MoIrCu4 (F-43m)

This crystal was modelled from TaIrCu4 (F-43m) by replacing Ta by Mo.

Our DFT code relaxed the cell in r2SCAN, with our DFT code's soft PAW datasets, plane waves to 500 eV, Gaussian smearing of 0.1 eV. A copy was also relaxed with the hybrid HSE06 (our DFT code), PBEsol (our DFT code) and the machine-learned potential PET-OMAD-S.

Computing times, on virtual CPUs of a shared AMD EPYC server
Method | k-points | One run
r2SCAN (our DFT code) | 9×9×9 | 33 s on 1 CPU
PBEsol (our DFT code) | 9×9×9 | 22 s on 1 CPU
mBEEF (VASP) | 9×9×9 | not given
rSCAN (GPAW) | 9×9×9 | not given
HSE06 (our DFT code) | 7×7×7 | 42 s on 4 CPUs
PET-OMAD-S | n/a | under 1 s on 1 CPU
One run is the wall time to compute the 6-atom cell from scratch, at fixed geometry with those k-points, plus any analysis of its bands, orbitals and charges, which differs between methods.

HSE06 tends to make a metal's bands too wide and its moments too large, so a GGA is often nearer to measurement. The density of states is a broadened average over interpolated bands, and can be 20% or more from the value at the Fermi level itself.

The crystal is cubic, F-43m (No. 216), with a = 6.660 Å. Its sites are Cu 16e (0.125, 0.125, 0.625); Mo 4a (0, 0, 0); Ir 4c (1/4, 1/4, 1/4).

At 0 K, PBEsol finds no imaginary vibration at the zone centre. In r2SCAN it is unstable against its elements.

Property | Method and value
Formation energy (eV/atom) | r2SCAN gives 0.110, HSE06 gives 0.206, PBEsol gives 0.113, PET-OMAD-S gives 0.086
Volume per atom (Å³) | r2SCAN gives 12.31, HSE06 gives 12.38, PBEsol gives 12.17, PET-OMAD-S gives 12.17
Bulk modulus (GPa) | r2SCAN gives 234, HSE06 gives 220, PBEsol gives 239, PET-OMAD-S gives 223
Density of states at E_F (states/eV per atom) | r2SCAN gives 0.73, HSE06 gives 0.54, PBEsol gives 0.76
Shear modulus (GPa) | r2SCAN gives 93, PBEsol gives 97, PET-OMAD-S gives 87
Debye temperature from elasticity (K) | r2SCAN gives 399, PBEsol gives 406, PET-OMAD-S gives 385
Highest phonon at Γ (cm⁻¹) | PBEsol gives 419, PET-OMAD-S gives 420

It has no band gap in r2SCAN, and the states at the Fermi level are mainly Mo d and Ir d. It has none in HSE06 either.